Relaxed structures: Mg3Ir2RhSn3

One point defect at a time was put into Mg3Ir2RhSn3: Sn vacancy; Mg-on-Sn antisite; Rh-on-Ir antisite. The perfect cell has 27 atoms. Its lattice was held, and the atoms relaxed.

Mg3Ir2RhSn3 (P-62m), relaxed in PBEsol (our DFT code):
{"group": "P-62m", "cell": {"a": 7.523, "c": 3.244}, "sites": [["Ir", "2d", "1/3", "2/3", 0.5], ["Mg", "3f", 0, 0.3845, 0], ["Rh", "1a", 0, 0, 0], ["Sn", "3g", 0, 0.7151, 0.5]]}

Mg3Ir2RhSn3 (P-62m), relaxed in optPBE-vdW (VASP):
{"group": "P-62m", "cell": {"a": 7.584, "c": 3.352}, "sites": [["Ir", "2d", "1/3", "2/3", 0.5], ["Mg", "3f", 0, 0.6138, 0], ["Rh", "1a", 0, 0, 0], ["Sn", "3g", 0, 0.2829, 0.5]]}

A neutral Sn vacancy in Mg3Ir2RhSn3 (P-62m), 27-atom cell, relaxed in r2SCAN (our DFT code):
{"group": "Amm2", "cell": {"a": 9.805, "b": 13.057, "c": 7.539}, "sites": [["Ir", "4e", 0.5, 0.1791, 0.519], ["Ir", "8f", 0.1689, 0.1659, 0.4987], ["Mg", "2a", 0, 0, 0.6144], ["Mg", "4c", 0.3463, 0, 0.5868], ["Mg", "4d", 0, 0.1922, 0.1894], ["Mg", "8f", 0.342, 0.1831, 0.2068], ["Rh", "2a", 0, 0, 0.996], ["Rh", "4c", 0.3232, 0, 0.9932], ["Sn", "4c", 0.1659, 0, 0.283], ["Sn", "4e", 0.5, 0.1351, 0.8644], ["Sn", "8f", 0.1687, 0.1441, 0.8528]]}

A neutral Sn vacancy in Mg3Ir2RhSn3 (P-62m), 27-atom cell, relaxed in PBEsol (our DFT code):
{"group": "Amm2", "cell": {"a": 9.732, "b": 13.03, "c": 7.523}, "sites": [["Ir", "4d", 0, 0.1789, 0.4817], ["Ir", "8f", 0.3312, 0.1662, 0.5011], ["Mg", "2b", 0.5, 0, 0.3853], ["Mg", "4c", 0.1539, 0, 0.4129], ["Mg", "4e", 0.5, 0.1924, 0.8103], ["Mg", "8f", 0.1582, 0.1827, 0.794], ["Rh", "2b", 0.5, 0, 0.004], ["Rh", "4c", 0.1746, 0, 0.0052], ["Sn", "4c", 0.3342, 0, 0.7171], ["Sn", "4d", 0, 0.1359, 0.1368], ["Sn", "8f", 0.3308, 0.1436, 0.1467]]}

A neutral Sn vacancy in Mg3Ir2RhSn3 (P-62m), 27-atom cell, relaxed in optPBE-vdW (VASP):
{"group": "Amm2", "cell": {"a": 10.056, "b": 13.136, "c": 7.584}, "sites": [["Ir", "4d", 0, 0.1778, 0.5183], ["Ir", "8f", 0.3313, 0.1659, 0.4984], ["Mg", "2b", 0.5, 0, 0.6126], ["Mg", "4c", 0.1524, 0, 0.5835], ["Mg", "4e", 0.5, 0.1933, 0.1902], ["Mg", "8f", 0.1575, 0.1835, 0.2076], ["Rh", "2b", 0.5, 0, 0.9958], ["Rh", "4c", 0.1739, 0, 0.9948], ["Sn", "4c", 0.3342, 0, 0.2807], ["Sn", "4d", 0, 0.135, 0.8656], ["Sn", "8f", 0.3309, 0.1426, 0.8541]]}

A neutral Mg-on-Sn antisite in Mg3Ir2RhSn3 (P-62m), 27-atom cell, relaxed in r2SCAN (our DFT code):
{"group": "Amm2", "cell": {"a": 9.805, "b": 13.057, "c": 7.539}, "sites": [["Ir", "4e", 0.5, 0.1701, 0.5021], ["Ir", "8f", 0.1673, 0.1661, 0.5006], ["Mg", "2a", 0, 0, 0.6135], ["Mg", "2b", 0.5, 0, 0.2826], ["Mg", "4c", 0.3372, 0, 0.6115], ["Mg", "4d", 0, 0.1913, 0.1931], ["Mg", "8f", 0.334, 0.1918, 0.1944], ["Rh", "2a", 0, 0, 0.0011], ["Rh", "4c", 0.3311, 0, 0.9958], ["Sn", "4c", 0.1707, 0, 0.2851], ["Sn", "4e", 0.5, 0.1397, 0.8594], ["Sn", "8f", 0.166, 0.1431, 0.8571]]}

A neutral Mg-on-Sn antisite in Mg3Ir2RhSn3 (P-62m), 27-atom cell, relaxed in PBEsol (our DFT code):
{"group": "Amm2", "cell": {"a": 9.732, "b": 13.03, "c": 7.523}, "sites": [["Ir", "4d", 0, 0.1703, 0.4973], ["Ir", "8f", 0.3327, 0.1661, 0.4995], ["Mg", "2a", 0, 0, 0.7167], ["Mg", "2b", 0.5, 0, 0.3862], ["Mg", "4c", 0.1631, 0, 0.3881], ["Mg", "4e", 0.5, 0.1914, 0.8072], ["Mg", "8f", 0.166, 0.1914, 0.8057], ["Rh", "2b", 0.5, 0, 0.9992], ["Rh", "4c", 0.1685, 0, 0.0039], ["Sn", "4c", 0.3299, 0, 0.7153], ["Sn", "4d", 0, 0.1401, 0.1409], ["Sn", "8f", 0.3338, 0.143, 0.1429]]}

A neutral Mg-on-Sn antisite in Mg3Ir2RhSn3 (P-62m), 27-atom cell, relaxed in optPBE-vdW (VASP):
{"group": "Amm2", "cell": {"a": 10.056, "b": 13.136, "c": 7.584}, "sites": [["Ir", "4d", 0, 0.1688, 0.5007], ["Ir", "8f", 0.3332, 0.166, 0.5008], ["Mg", "2a", 0, 0, 0.2805], ["Mg", "2b", 0.5, 0, 0.6118], ["Mg", "4c", 0.1626, 0, 0.6099], ["Mg", "4e", 0.5, 0.1922, 0.1942], ["Mg", "8f", 0.166, 0.1926, 0.1949], ["Rh", "2b", 0.5, 0, 0.0014], ["Rh", "4c", 0.167, 0, 0.9967], ["Sn", "4c", 0.3292, 0, 0.2827], ["Sn", "4d", 0, 0.1395, 0.8601], ["Sn", "8f", 0.3338, 0.1419, 0.8587]]}

A neutral Rh-on-Ir antisite in Mg3Ir2RhSn3 (P-62m), 27-atom cell, relaxed in r2SCAN (our DFT code):
{"group": "P-6", "cell": {"a": 7.539, "c": 9.805}, "sites": [["Ir", "1c", "1/3", "2/3", 0], ["Ir", "2h", "1/3", "2/3", 0.3343], ["Ir", "2i", "2/3", "1/3", 0.3347], ["Mg", "3k", 0.0007, 0.6158, 0.5], ["Mg", "6l", 0.0015, 0.6162, 0.1675], ["Rh", "1b", 0, 0, 0.5], ["Rh", "1e", "2/3", "1/3", 0], ["Rh", "2g", 0, 0, 0.165], ["Sn", "3j", 0.2864, 0.0004, 0], ["Sn", "6l", 0.285, 0.0006, 0.3332]]}

A neutral Rh-on-Ir antisite in Mg3Ir2RhSn3 (P-62m), 27-atom cell, relaxed in PBEsol (our DFT code):
{"group": "P-6", "cell": {"a": 7.523, "c": 9.732}, "sites": [["Ir", "1c", "1/3", "2/3", 0], ["Ir", "2h", "1/3", "2/3", 0.3339], ["Ir", "2i", "2/3", "1/3", 0.3352], ["Mg", "3k", 0.0011, 0.6161, 0.5], ["Mg", "6l", 0.0008, 0.616, 0.1673], ["Rh", "1b", 0, 0, 0.5], ["Rh", "1e", "2/3", "1/3", 0], ["Rh", "2g", 0, 0, 0.165], ["Sn", "3j", 0.2865, 0.0005, 0], ["Sn", "6l", 0.2848, 0.0005, 0.3332]]}

A neutral Rh-on-Ir antisite in Mg3Ir2RhSn3 (P-62m), 27-atom cell, relaxed in optPBE-vdW (VASP):
{"group": "P-6", "cell": {"a": 7.584, "c": 10.056}, "sites": [["Ir", "1c", "1/3", "2/3", 0], ["Ir", "2h", "1/3", "2/3", 0.3345], ["Ir", "2i", "2/3", "1/3", 0.3333], ["Mg", "3k", 0.3861, 0.3861, 0.5], ["Mg", "6l", 0.002, 0.615, 0.1674], ["Rh", "1b", 0, 0, 0.5], ["Rh", "1e", "2/3", "1/3", 0], ["Rh", "2g", 0, 0, 0.166], ["Sn", "3j", 0.2843, 0.001, 0], ["Sn", "6l", 0.2832, 0.0006, 0.3332]]}
